Relaxed structures: TiNbSb

In TiNbSb, every Sb atom was replaced by As or Bi. Each began in the structure of TiNbSb, and the atoms and the lattice relaxed within its symmetry.

TiNbSb (P4/nmm), relaxed in r2SCAN+SOC (our DFT code):
{"group": "P4/nmm", "origin": 2, "cell": {"a": 3.56, "c": 8.831}, "sites": [["Nb", "2c", 0.25, 0.25, 0.5801], ["Sb", "2c", 0.25, 0.25, 0.2415], ["Ti", "2c", 0.25, 0.25, 0.9171]]}

TiNbSb (P4/nmm), relaxed in SCAN+rVV10 (VASP):
{"group": "P4/nmm", "origin": 2, "cell": {"a": 3.542, "c": 8.793}, "sites": [["Nb", "2c", 0.25, 0.25, 0.5799], ["Sb", "2c", 0.25, 0.25, 0.2421], ["Ti", "2c", 0.25, 0.25, 0.9168]]}

TiNbSb (P4/nmm), relaxed in HSE06 (our DFT code):
{"group": "P4/nmm", "origin": 2, "cell": {"a": 3.537, "c": 8.78}, "sites": [["Nb", "2c", 0.25, 0.25, 0.5811], ["Sb", "2c", 0.25, 0.25, 0.2418], ["Ti", "2c", 0.25, 0.25, 0.9176]]}

TiNbSb (P4/nmm), relaxed in HISS (our DFT code):
{"group": "P4/nmm", "origin": 2, "cell": {"a": 3.53, "c": 8.73}, "sites": [["Nb", "2c", 0.25, 0.25, 0.5823], ["Sb", "2c", 0.25, 0.25, 0.2417], ["Ti", "2c", 0.25, 0.25, 0.9172]]}

TiNbSb (P4/nmm), relaxed in optB88-vdW (CP2K):
{"group": "P4/nmm", "origin": 2, "cell": {"a": 3.587, "c": 8.93}, "sites": [["Nb", "2c", 0.25, 0.25, 0.5767], ["Sb", "2c", 0.25, 0.25, 0.2393], ["Ti", "2c", 0.25, 0.25, 0.9186]]}

TiNbAs (P4/nmm), relaxed in r2SCAN (our DFT code):
{"group": "P4/nmm", "origin": 2, "cell": {"a": 3.409, "c": 8.502}, "sites": [["As", "2c", 0.25, 0.25, 0.2372], ["Nb", "2c", 0.25, 0.25, 0.5867], ["Ti", "2c", 0.25, 0.25, 0.9118]]}

TiNbAs (P4/nmm), relaxed in PBEsol (our DFT code):
{"group": "P4/nmm", "origin": 2, "cell": {"a": 3.371, "c": 8.466}, "sites": [["As", "2c", 0.25, 0.25, 0.2376], ["Nb", "2c", 0.25, 0.25, 0.5872], ["Ti", "2c", 0.25, 0.25, 0.9127]]}

TiNbAs (P4/nmm), relaxed in r2SCAN+SOC (our DFT code):
{"group": "P4/nmm", "origin": 2, "cell": {"a": 3.408, "c": 8.505}, "sites": [["As", "2c", 0.25, 0.25, 0.2372], ["Nb", "2c", 0.25, 0.25, 0.5869], ["Ti", "2c", 0.25, 0.25, 0.9118]]}

TiNbAs (P4/nmm), relaxed in SCAN+rVV10 (VASP):
{"group": "P4/nmm", "origin": 2, "cell": {"a": 3.386, "c": 8.478}, "sites": [["As", "2c", 0.25, 0.25, 0.2388], ["Nb", "2c", 0.25, 0.25, 0.5871], ["Ti", "2c", 0.25, 0.25, 0.9114]]}

TiNbAs (P4/nmm), relaxed in HSE06 (our DFT code):
{"group": "P4/nmm", "origin": 2, "cell": {"a": 3.384, "c": 8.481}, "sites": [["As", "2c", 0.25, 0.25, 0.2386], ["Nb", "2c", 0.25, 0.25, 0.5905], ["Ti", "2c", 0.25, 0.25, 0.9115]]}

TiNbAs (P4/nmm), relaxed in HISS (our DFT code):
{"group": "P4/nmm", "origin": 2, "cell": {"a": 3.378, "c": 8.435}, "sites": [["As", "2c", 0.25, 0.25, 0.2392], ["Nb", "2c", 0.25, 0.25, 0.592], ["Ti", "2c", 0.25, 0.25, 0.911]]}

TiNbAs (P4/nmm), relaxed in optB88-vdW (CP2K):
{"group": "P4/nmm", "origin": 2, "cell": {"a": 3.432, "c": 8.538}, "sites": [["As", "2c", 0.25, 0.25, 0.235], ["Nb", "2c", 0.25, 0.25, 0.5836], ["Ti", "2c", 0.25, 0.25, 0.9125]]}

TiNbBi (P4/nmm), relaxed in PBEsol (our DFT code):
{"group": "P4/nmm", "origin": 2, "cell": {"a": 3.57, "c": 9.054}, "sites": [["Bi", "2c", 0.25, 0.25, 0.2412], ["Nb", "2c", 0.25, 0.25, 0.5742], ["Ti", "2c", 0.25, 0.25, 0.9225]]}

TiNbBi (P4/nmm), relaxed in r2SCAN+SOC (our DFT code):
{"group": "P4/nmm", "origin": 2, "cell": {"a": 3.613, "c": 9.061}, "sites": [["Bi", "2c", 0.25, 0.25, 0.2408], ["Nb", "2c", 0.25, 0.25, 0.5752], ["Ti", "2c", 0.25, 0.25, 0.9205]]}

TiNbBi (P4/nmm), relaxed in SCAN+rVV10 (VASP):
{"group": "P4/nmm", "origin": 2, "cell": {"a": 3.598, "c": 8.978}, "sites": [["Bi", "2c", 0.25, 0.25, 0.2411], ["Nb", "2c", 0.25, 0.25, 0.5759], ["Ti", "2c", 0.25, 0.25, 0.9189]]}

TiNbBi (P4/nmm), relaxed in HSE06 (our DFT code):
{"group": "P4/nmm", "origin": 2, "cell": {"a": 3.595, "c": 8.99}, "sites": [["Bi", "2c", 0.25, 0.25, 0.2415], ["Nb", "2c", 0.25, 0.25, 0.5762], ["Ti", "2c", 0.25, 0.25, 0.9206]]}

TiNbBi (P4/nmm), relaxed in HISS (our DFT code):
{"group": "P4/nmm", "origin": 2, "cell": {"a": 3.59, "c": 8.92}, "sites": [["Bi", "2c", 0.25, 0.25, 0.2415], ["Nb", "2c", 0.25, 0.25, 0.5777], ["Ti", "2c", 0.25, 0.25, 0.9196]]}

TiNbBi (P4/nmm), relaxed in optB88-vdW (CP2K):
{"group": "P4/nmm", "origin": 2, "cell": {"a": 3.634, "c": 9.284}, "sites": [["Bi", "2c", 0.25, 0.25, 0.2391], ["Nb", "2c", 0.25, 0.25, 0.5703], ["Ti", "2c", 0.25, 0.25, 0.9241]]}

TiNbAs (P4/nmm), held on the lattice of TiNbSb, relaxed in r2SCAN (our DFT code):
{"group": "P4/nmm", "origin": 2, "cell": {"a": 3.56, "c": 8.83}, "sites": [["As", "2c", 0.25, 0.25, 0.2371], ["Nb", "2c", 0.25, 0.25, 0.5844], ["Ti", "2c", 0.25, 0.25, 0.9095]]}

TiNbAs (P4/nmm), held on the lattice of TiNbSb, relaxed in PBEsol (our DFT code):
{"group": "P4/nmm", "origin": 2, "cell": {"a": 3.519, "c": 8.799}, "sites": [["As", "2c", 0.25, 0.25, 0.2384], ["Nb", "2c", 0.25, 0.25, 0.584], ["Ti", "2c", 0.25, 0.25, 0.9107]]}

TiNbAs (P4/nmm), held on the lattice of TiNbSb, relaxed in r2SCAN+SOC (our DFT code):
{"group": "P4/nmm", "origin": 2, "cell": {"a": 3.56, "c": 8.831}, "sites": [["As", "2c", 0.25, 0.25, 0.2371], ["Nb", "2c", 0.25, 0.25, 0.5846], ["Ti", "2c", 0.25, 0.25, 0.9095]]}

TiNbAs (P4/nmm), held on the lattice of TiNbSb, relaxed in SCAN+rVV10 (VASP):
{"group": "P4/nmm", "origin": 2, "cell": {"a": 3.542, "c": 8.793}, "sites": [["As", "2c", 0.25, 0.25, 0.2389], ["Nb", "2c", 0.25, 0.25, 0.5841], ["Ti", "2c", 0.25, 0.25, 0.9101]]}

TiNbAs (P4/nmm), held on the lattice of TiNbSb, relaxed in HSE06 (our DFT code):
{"group": "P4/nmm", "origin": 2, "cell": {"a": 3.537, "c": 8.781}, "sites": [["As", "2c", 0.25, 0.25, 0.2417], ["Nb", "2c", 0.25, 0.25, 0.5913], ["Ti", "2c", 0.25, 0.25, 0.9083]]}

TiNbAs (P4/nmm), held on the lattice of TiNbSb, relaxed in HISS (our DFT code):
{"group": "P4/nmm", "origin": 2, "cell": {"a": 3.53, "c": 8.73}, "sites": [["As", "2c", 0.25, 0.25, 0.2462], ["Nb", "2c", 0.25, 0.25, 0.5979], ["Ti", "2c", 0.25, 0.25, 0.9042]]}

TiNbAs (P4/nmm), held on the lattice of TiNbSb, relaxed in optB88-vdW (CP2K):
{"group": "P4/nmm", "origin": 2, "cell": {"a": 3.587, "c": 8.928}, "sites": [["As", "2c", 0.25, 0.25, 0.2315], ["Nb", "2c", 0.25, 0.25, 0.5803], ["Ti", "2c", 0.25, 0.25, 0.9103]]}
